In4BiP3 (I4mm)

This crystal was derived from InBi (P4/nmm) by replacing 75% of the Bi by P in an ordered pattern.

The geometry is from PBEsol (GPAW, 550 eV cutoff) under symmetry constraints. Values from the machine-learned potential PET-MAD-S 1.6 follow a separate relaxation.

Computing times, on virtual CPUs of a shared server
Method | k-points | One run
PBEsol (GPAW) | 7×7×7 | 1.8 min on 4 CPUs
PET-MAD-S 1.6 | n/a | under 1 s on 1 CPU
One run is the wall time to compute the 8-atom cell from scratch, at fixed geometry with those k-points, plus any analysis of its bands, orbitals and charges, which differs between methods.

The density of states is a broadened average over interpolated bands, and can be 20% or more from the value at the Fermi level itself. The orbitals' densities at the program's own Fermi level add up to more than the PBEsol density of states. Two such values in three are over 10% too low, and some by half. The formation energy's elemental references include orthorhombic P.

The crystal is tetragonal, I4mm (No. 107), with a = 6.432 Å, c = 9.280 Å. Its sites are In 8c (0.253, 0.253, 0.256); P 4b (0, 1/2, 0.414), 2a (0, 0, 0.596); Bi 2a (0, 0, 0.051).

Formation energy (eV/atom): PBEsol gives 0.130, PET-MAD-S 1.6 gives 0.071
Volume per atom (Å³): PBEsol gives 24.00, PET-MAD-S 1.6 gives 25.53
Bulk modulus (GPa): PET-MAD-S 1.6 gives 34
Density of states within 0.4 eV of E_F (states/eV per atom): PBEsol gives 0.28

It has no band gap in PBEsol.

At 0 K, PET-MAD-S 1.6 finds no imaginary vibration in a supercell of 64 atoms. In PBEsol it is unstable against its elements.